Relaxed structures: Y8FeGa2

Films of Y8FeGa2 were cut with (100) or (110) faces. Each has the bulk's composition, and bare surfaces. Indices refer to the conventional cell of the ordered crystal (C2/m). The in-plane lattice was held at the bulk's, and all atoms relaxed.

The (100) surface of Y8FeGa2 (C2/m), 8.5 Å film, relaxed in r2SCAN:
11
Lattice="5.0016 0 0 0 6.5987 0 0 0 19.9434" pbc="T T F"
Y 0 2.783 6.528
Ga 0 5.548 7.227
Y 2.501 0.692 7.465
Y 2.501 4.184 8.27
Y 0 0.532 9.69
Fe 2.501 2.019 9.972
Y 0 3.505 10.254
Y 2.501 6.452 11.674
Y 2.501 3.345 12.478
Ga 0 5.087 12.716
Y 0 1.254 13.415

The (100) surface of Y8FeGa2 (C2/m), 8.5 Å film, relaxed in PBEsol:
11
Lattice="4.9559 0 0 0 6.5751 0 0 0 19.9434" pbc="T T F"
Y 0 2.776 6.639
Ga 0 5.546 7.262
Y 2.478 0.722 7.531
Y 2.478 4.194 8.322
Y 0 0.524 9.71
Fe 2.478 2.011 9.972
Y 0 3.498 10.233
Y 2.478 6.404 11.622
Y 2.478 3.301 12.412
Ga 0 5.052 12.682
Y 0 1.246 13.304
